Ta3NbCr4B8 (Cm)

This crystal was modelled from NbMoB2 (Amm2) by replacing Mo by Cr, then replacing 75% of the Nb by Ta in an ordered pattern.

The geometry is from r2SCAN (VASP, 520 eV cutoff) under symmetry constraints. Values from PBEsol (GPAW) and the machine-learned potential MACE-MPA-0 follow a separate relaxation.

Computing times, on virtual CPUs of a shared Intel Xeon server
Method | k-points | One run
r2SCAN (VASP) | 7×7×6 | not given
PBEsol (GPAW) | 7×7×6 | 3.6 min on 8 CPUs
MACE-MPA-0 | n/a | 1.5 s on 1 CPU
One run is the wall time to compute the 16-atom cell from scratch, at fixed geometry with those k-points, plus any analysis of its bands, orbitals and charges, which differs between methods.

The properties listed below are for a state with no moment on Cr. The density of states is a broadened average over interpolated bands, and can be 20% or more from the value at the Fermi level itself. The k-mesh alone can make changes of about 3% in the density of states, so its trend here is hardly resolved.

The crystal is monoclinic (Cm). Its primitive cell in extended XYZ format, in Å:
16
Lattice="-3.0328 1.5658 4.1468 -3.0328 -1.5658 -4.1468 0 -4.697 4.1466" pbc="T T T"
B -3.033 -1.565 -1.741
B -3.033 -3.131 2.403
B -3.033 0 2.406
B -3.033 -1.566 6.554
B -1.517 -1.565 -0.767
B -1.516 -3.132 3.375
B -4.548 -1.565 -0.767
B -4.55 -3.132 3.375
Ta -3.033 -1.566 -4.113
Ta -3.033 -3.132 0.033
Ta -3.033 0.001 0.032
Nb -3.033 -1.566 4.177
Cr -1.518 -1.553 1.76
Cr -4.547 -4.71 1.759
Cr -4.548 -1.553 1.76
Cr -1.519 -4.71 1.759

At 0 K, MACE-MPA-0 finds no imaginary vibration in a supercell of 64 atoms.

Method | Formation energy (eV/atom) | Volume per atom (Å³) | Bulk modulus (GPa) | Density of states within 0.4 eV of E_F (states/eV per atom)
r2SCAN | −0.549 | 9.85 | n/a | 0.48
PBEsol | n/a | 9.74 | n/a | 0.54
MACE-MPA-0 | −0.597 | 9.98 | 290 | n/a

It has no band gap in r2SCAN, and the states at the Fermi level are mainly Cr d.